Relaxed structures: Zn2SnGeO6

One point defect at a time was put into Zn2SnGeO6: Ge vacancy; Sn vacancy; Ge-on-Sn antisite. The perfect cell has 40 atoms. Its lattice was held, and the atoms relaxed.

Zn2SnGeO6 (R3), relaxed in LDA (VASP):
{"group": "R3", "cell": {"a": 5.121, "c": 13.679}, "sites": [["Ge", "3a", 0, 0, 0.1529], ["O", "9b", 0.0017, 0.7115, 0.2459], ["O", "9b", 0.0017, 0.3673, 0.4195], ["Sn", "3a", 0, 0, 0.8503], ["Zn", "3a", 0, 0, 0.3666], ["Zn", "3a", 0, 0, 0.6339]]}

A neutral Ge vacancy in Zn2SnGeO6 (R3), 40-atom cell, relaxed in LDA (VASP):
{"group": "R3", "cell": {"a": 10.241, "c": 13.679}, "sites": [["Ge", "9b", 0.1691, 0.3381, 0.1801], ["O", "9b", 0.0011, 0.825, 0.5791], ["O", "9b", 0.002, 0.3238, 0.5771], ["O", "9b", 0.021, 0.1631, 0.7428], ["O", "9b", 0.0211, 0.8526, 0.2477], ["O", "9b", 0.0224, 0.6851, 0.0902], ["O", "9b", 0.023, 0.1896, 0.0881], ["O", "9b", 0.1613, 0.4775, 0.0876], ["O", "9b", 0.1643, 0.6896, 0.5936], ["Sn", "3a", 0, 0, 0.1515], ["Sn", "9b", 0.1747, 0.3566, 0.4805], ["Zn", "3a", 0, 0, 0.3758], ["Zn", "3a", 0, 0, 0.6513], ["Zn", "9b", 0.1682, 0.825, 0.6915], ["Zn", "9b", 0.1693, 0.8301, 0.9664]]}

A neutral Ge-on-Sn antisite in Zn2SnGeO6 (R3), 40-atom cell, relaxed in LDA (VASP):
{"group": "R3", "cell": {"a": 10.241, "c": 13.679}, "sites": [["Ge", "3a", 0, 0, 0.1575], ["Ge", "3a", 0, 0, 0.8463], ["Ge", "9b", 0.0065, 0.5021, 0.8462], ["O", "9b", 0.0019, 0.6443, 0.7524], ["O", "9b", 0.002, 0.147, 0.7535], ["O", "9b", 0.0021, 0.3194, 0.5801], ["O", "9b", 0.014, 0.8571, 0.2459], ["O", "9b", 0.0175, 0.171, 0.0941], ["O", "9b", 0.1504, 0.6698, 0.2451], ["O", "9b", 0.1633, 0.4727, 0.0857], ["O", "9b", 0.1676, 0.1518, 0.913], ["Sn", "9b", 0.0006, 0.5017, 0.1496], ["Zn", "3a", 0, 0, 0.3672], ["Zn", "3a", 0, 0, 0.6329], ["Zn", "9b", 0.1663, 0.8303, 0.9647], ["Zn", "9b", 0.168, 0.341, 0.7018]]}
